Relaxed structures: ScHfCo4

In ScHfCo4, every Co atom was replaced by Mn, Fe, Ni or Ir. Each began in the structure of ScHfCo4, and the atoms and the lattice relaxed within its symmetry.

ScHfIr4 (F-43m), held on the lattice of ScHfCo4, relaxed in PBEsol (GPAW):
{"group": "F-43m", "cell": {"a": 6.763}, "sites": [["Hf", "4a", 0, 0, 0], ["Ir", "16e", 0.1248, 0.1248, 0.3752], ["Sc", "4d", 0.25, 0.25, 0.75]]}
